Relaxed structures: PdAu8

The outermost plane of Au on both faces of a (110) film of PdAu8 was replaced by Li, Cu or Pt. The film has 18 atoms in its cell. They relaxed, at the in-plane lattice that an earlier step gave it.

A (110) film of PdAu8, about 12 Å thick ({100} on the underlying cubic axes), relaxed in PBEsol:
18
Lattice="4.0728 0 0 -2.0364 6.0742 0 0 0 23.1142" pbc="T T F"
Au 0 0 6.542
Au 2.036 2.002 6.539
Au 0 4.072 6.539
Pd 2.036 0 8.523
Au 0 2.007 8.52
Au 2.036 4.067 8.52
Au 0 0 10.526
Au 2.036 2.014 10.534
Au 0 4.06 10.534
Au 2.036 0 12.588
Au 0 2.014 12.58
Au 2.036 4.06 12.58
Pd 0 0 14.591
Au 2.036 2.007 14.594
Au 0 4.067 14.594
Au 2.036 0 16.573
Au 0 2.002 16.575
Au 2.036 4.072 16.575

A (110) film of PdAu8, about 12 Å thick ({100} on the underlying cubic axes), relaxed in r2SCAN:
18
Lattice="4.0728 0 0 -2.0364 6.0742 0 0 0 23.1142" pbc="T T F"
Au 0 0 6.41
Au 2.036 2.001 6.406
Au 0 4.073 6.406
Pd 2.036 0 8.441
Au 0 2.007 8.442
Au 2.036 4.068 8.442
Au 0 0 10.494
Au 2.036 2.012 10.506
Au 0 4.062 10.506
Au 2.036 0 12.62
Au 0 2.012 12.608
Au 2.036 4.062 12.608
Pd 0 0 14.673
Au 2.036 2.007 14.672
Au 0 4.068 14.672
Au 2.036 0 16.704
Au 0 2.001 16.708
Au 2.036 4.073 16.708

A (110) film of PdAu8, about 12 Å thick ({100} on the underlying cubic axes), with Li for the outermost Au, relaxed in PBEsol:
18
Lattice="4.0728 0 0 -2.0364 6.0742 0 0 0 23.0367" pbc="T T F"
Li 0 0 6.845
Li 2.036 1.998 6.837
Li 0 4.076 6.837
Au 0 2.004 8.411
Au 2.036 4.071 8.411
Pd 2.036 0 8.482
Au 0 0 10.492
Au 2.036 2.022 10.493
Au 0 4.053 10.493
Au 2.036 0 12.545
Au 0 2.022 12.544
Au 2.036 4.053 12.544
Pd 0 0 14.555
Au 2.036 2.004 14.625
Au 0 4.071 14.625
Li 2.036 0 16.191
Li 0 1.998 16.2
Li 2.036 4.076 16.2

A (110) film of PdAu8, about 12 Å thick ({100} on the underlying cubic axes), with Li for the outermost Au, relaxed in r2SCAN:
18
Lattice="4.0728 0 0 -2.0364 6.0742 0 0 0 23.0367" pbc="T T F"
Li 0 0 6.747
Li 2.036 2 6.742
Li 0 4.074 6.742
Au 0 1.999 8.314
Au 2.036 4.075 8.314
Pd 2.036 0 8.39
Au 0 0 10.462
Au 2.036 2.022 10.462
Au 0 4.053 10.462
Au 2.036 0 12.575
Au 0 2.022 12.575
Au 2.036 4.053 12.575
Pd 0 0 14.647
Au 2.036 1.999 14.723
Au 0 4.075 14.723
Li 2.036 0 16.29
Li 0 2 16.295
Li 2.036 4.074 16.295

A (110) film of PdAu8, about 12 Å thick ({100} on the underlying cubic axes), with Cu for the outermost Au, relaxed in PBEsol:
18
Lattice="4.0728 0 0 -2.0364 6.0742 0 0 0 23.0367" pbc="T T F"
Cu 0 0 6.879
Cu 2.036 1.936 6.861
Cu 0 4.138 6.861
Au 0 2.025 8.429
Au 2.036 4.049 8.429
Pd 2.036 0 8.499
Au 0 0 10.491
Au 2.036 2.02 10.494
Au 0 4.054 10.494
Au 2.036 0 12.546
Au 0 2.02 12.543
Au 2.036 4.054 12.543
Pd 0 0 14.537
Au 2.036 2.025 14.607
Au 0 4.049 14.607
Cu 2.036 0 16.158
Cu 0 1.936 16.176
Cu 2.036 4.138 16.176

A (110) film of PdAu8, about 12 Å thick ({100} on the underlying cubic axes), with Cu for the outermost Au, relaxed in r2SCAN:
18
Lattice="4.0728 0 0 -2.0364 6.0742 0 0 0 23.0367" pbc="T T F"
Cu 0 0 6.781
Cu 2.036 1.899 6.755
Cu 0 4.176 6.755
Au 0 2.033 8.335
Au 2.036 4.042 8.335
Pd 2.036 0 8.437
Au 0 0 10.463
Au 2.036 2.022 10.466
Au 0 4.052 10.466
Au 2.036 0 12.574
Au 0 2.022 12.571
Au 2.036 4.052 12.571
Pd 0 0 14.6
Au 2.036 2.033 14.702
Au 0 4.042 14.702
Cu 2.036 0 16.256
Cu 0 1.899 16.282
Cu 2.036 4.176 16.282

A (110) film of PdAu8, about 12 Å thick ({100} on the underlying cubic axes), with Pt for the outermost Au, relaxed in PBEsol:
18
Lattice="4.0728 0 0 -2.0364 6.0742 0 0 0 23.0367" pbc="T T F"
Pt 0 0 6.598
Pt 2.036 2.009 6.608
Pt 0 4.065 6.608
Pd 2.036 0 8.478
Au 0 2 8.493
Au 2.036 4.074 8.493
Au 0 0 10.491
Au 2.036 2.015 10.497
Au 0 4.059 10.497
Au 2.036 0 12.546
Au 0 2.015 12.539
Au 2.036 4.059 12.539
Au 2.036 2 14.543
Au 0 4.074 14.543
Pd 0 0 14.558
Pt 2.036 0 16.438
Pt 0 2.009 16.429
Pt 2.036 4.065 16.429

A (110) film of PdAu8, about 12 Å thick ({100} on the underlying cubic axes), with Pt for the outermost Au, relaxed in r2SCAN:
18
Lattice="4.0728 0 0 -2.0364 6.0742 0 0 0 23.0367" pbc="T T F"
Pt 0 0 6.473
Pt 2.036 1.999 6.488
Pt 0 4.076 6.488
Pd 2.036 0 8.414
Au 0 1.999 8.41
Au 2.036 4.075 8.41
Au 0 0 10.463
Au 2.036 2.016 10.468
Au 0 4.058 10.468
Au 2.036 0 12.574
Au 0 2.016 12.569
Au 2.036 4.058 12.569
Pd 0 0 14.623
Au 2.036 1.999 14.627
Au 0 4.075 14.627
Pt 0 1.999 16.549
Pt 2.036 4.076 16.549
Pt 2.036 0 16.564
